Relaxed structures: Rh5Sn

Superlattices of Rh5Sn and Rh5Pb were built with (001) interfaces. Each has n planes of Sn and then n of Pb, and n was varied. Each stands free: its atoms and lattice relaxed, so the two kinds of layer share one in-plane lattice. The two pure crystals are given unstrained, in the same structure.

Rh5Sn (Cmmm), relaxed in PBEsol (VASP):
{"group": "Cmmm", "cell": {"a": 3.855, "b": 11.613, "c": 3.865}, "sites": [["Rh", "2a", 0, 0, 0], ["Rh", "4i", 0, 0.3278, 0], ["Rh", "4j", 0, 0.1704, 0.5], ["Sn", "2c", 0, 0.5, 0.5]]}

Rh10SnPb (Cmmm), 1 + 1 superlattice, relaxed in PBEsol (VASP):
{"group": "Cmmm", "cell": {"a": 3.87, "b": 11.695, "c": 7.759}, "sites": [["Pb", "2b", 0, 0.5, 0], ["Rh", "4i", 0, 0.1724, 0], ["Rh", "4j", 0, 0.1704, 0.5], ["Rh", "4k", 0, 0, 0.2556], ["Rh", "8n", 0, 0.3265, 0.2527], ["Sn", "2c", 0, 0.5, 0.5]]}

Rh10SnPb (Cmmm), 2 + 2 superlattice, relaxed in r2SCAN (VASP):
{"group": "Cmmm", "cell": {"a": 3.895, "b": 11.75, "c": 15.652}, "sites": [["Pb", "4l", 0, 0.5, 0.1263], ["Rh", "2a", 0, 0, 0], ["Rh", "2d", 0, 0, 0.5], ["Rh", "4i", 0, 0.3253, 0], ["Rh", "4j", 0, 0.3279, 0.5], ["Rh", "4k", 0, 0, 0.2544], ["Rh", "8n", 0, 0.1698, 0.3763], ["Rh", "8n", 0, 0.1717, 0.1262], ["Rh", "8n", 0, 0.3266, 0.2527], ["Sn", "4l", 0, 0.5, 0.3763]]}

Rh10SnPb (Cmmm), 2 + 2 superlattice, relaxed in PBEsol (VASP):
{"group": "Cmmm", "cell": {"a": 3.871, "b": 11.691, "c": 15.515}, "sites": [["Pb", "4l", 0, 0.5, 0.1263], ["Rh", "2a", 0, 0, 0], ["Rh", "2d", 0, 0, 0.5], ["Rh", "4i", 0, 0.3254, 0], ["Rh", "4j", 0, 0.3276, 0.5], ["Rh", "4k", 0, 0, 0.2541], ["Rh", "8n", 0, 0.1705, 0.3762], ["Rh", "8n", 0, 0.1721, 0.1262], ["Rh", "8n", 0, 0.3265, 0.2525], ["Sn", "4l", 0, 0.5, 0.3763]]}

Rh5Pb (Cmmm), relaxed in PBEsol (VASP):
{"group": "Cmmm", "cell": {"a": 3.887, "b": 11.779, "c": 3.894}, "sites": [["Pb", "2c", 0, 0.5, 0.5], ["Rh", "2a", 0, 0, 0], ["Rh", "4i", 0, 0.3251, 0], ["Rh", "4j", 0, 0.1727, 0.5]]}
